Crystal record: Hf2GeNbO8 (Pmm2)

This crystal was modelled from Hf2ZrTiO8 (Pmm2; itself made from HfO2 by substitution) by replacing Ti by Nb, then replacing Zr by Ge.

Method
PBEsol: plane-wave DFT (VASP), gave the structure
PET-OMat-S: machine-learned potential, relaxed for itself

Computing times, on virtual CPUs of a shared server
Method | k-points | One run
PBEsol (VASP) | 9×9×3 | 2.6 min on 4 CPUs
r2SCAN (VASP) | 9×9×3 | 2.6 min on 12 CPUs
PET-OMat-S | n/a | under 1 s on 1 CPU
One run is the wall time to compute the 12-atom cell from scratch, at fixed geometry with those k-points, plus any analysis of its bands, orbitals and charges, which differs between methods.

A machine-learned potential finds that this structure, once disturbed, distorts and gains at least 101 meV per atom.

Structure
The crystal is orthorhombic (Pmm2). Its primitive cell in POSCAR format:
Hf2GeNbO8
1.0
-3.5276 0 0
0 -3.4903 0
0 0 10.3534
O Nb Ge Hf
8 1 1 2
Direct
0 0.5 0.3414
0.5 0 0.4013
0.5 0 0.1653
0 0.5 0.0938
0 0.5 0.8459
0.5 0 0.9112
0.5 0 0.652
0 0.5 0.596
0.5 0.5 0.2457
0 0 0.9926
0.5 0.5 0.7538
0 0 0.501

Properties
Property | Method and value
Formation energy (eV/atom) | PBEsol gives −2.807
Volume per atom (Å³) | PBEsol gives 10.62, PET-OMat-S gives 11.18

It has no band gap in PBEsol, and the states at the Fermi level are mainly Nb d and O p.

Stability
At 0 K, PET-OMat-S finds it unstable, with imaginary vibration at the zone centre (down to 96i cm⁻¹).